Computed properties of FeCo2Ge4 (C2/m)

The starting structure is a calculated one from the Alexandria database (agm003462686).

Method
The geometry is from PBEsol (VASP, 500 eV cutoff) under symmetry constraints. Values from the machine-learned potential MACE-MPA-0 follow a separate relaxation.

Computing times, on virtual CPUs of a shared Intel Xeon server
Method | k-points | One run
PBEsol (VASP) | 13×7×13 | not given
MACE-MPA-0 | n/a | under 1 s on 1 CPU
PBEsol+DMFT (w2dynamics) | 12×6×12 | 14 min on 8 CPUs
One run is the wall time to compute the 7-atom cell from scratch, at fixed geometry with those k-points, plus any analysis of its bands, orbitals and charges, which differs between methods. DMFT's k-points and times are for primitive cells, which can have fewer atoms, and one run covers its bands and all the iterations of its loop.

The density of states is a broadened average over interpolated bands, and can be 20% or more from the value at the Fermi level itself. The spins were started parallel, and another order may lie lower.

Structure
The crystal is monoclinic (C2/m). Its primitive cell in fractional coordinates:
a, b, c = 3.001, 6.013, 6.239 Å; α, β, γ = 113.89°, 103.92°, 90°
Fe 0 0 0
Co 0.2511 0.3042 0.5023
Co 0.7489 0.6958 0.4977
Ge 0.1501 0.8519 0.3002
Ge 0.8499 0.1481 0.6998
Ge 0.4014 0.6842 0.8029
Ge 0.5986 0.3158 0.1971

Properties
Property | PBEsol | MACE-MPA-0
Formation energy (eV/atom) | −0.181 | −0.116
Spin moment per atom (μB) | 0.10 | n/a
Volume per atom (Å³) | 14.19 | 14.81
Bulk modulus (GPa) | n/a | 84
Density of states at E_F (states/eV per atom) | 0.53 | n/a

It has no band gap in PBEsol, and the states at the Fermi level are mainly Co d and Fe d. Dynamical mean-field theory (PBEsol+DMFT in w2dynamics; U = 7.3 eV and J = 0.88 eV on Co d; U = 6.6 eV and J = 0.82 eV on Fe d) describes the paramagnet at 600 K. Such results depend on U and J. The paramagnet is a Fermi liquid. It has a mass enhancement of 1.6 and no large unscreened d moment.

Stability
At 0 K, MACE-MPA-0 finds no imaginary vibration in a supercell of 14 atoms.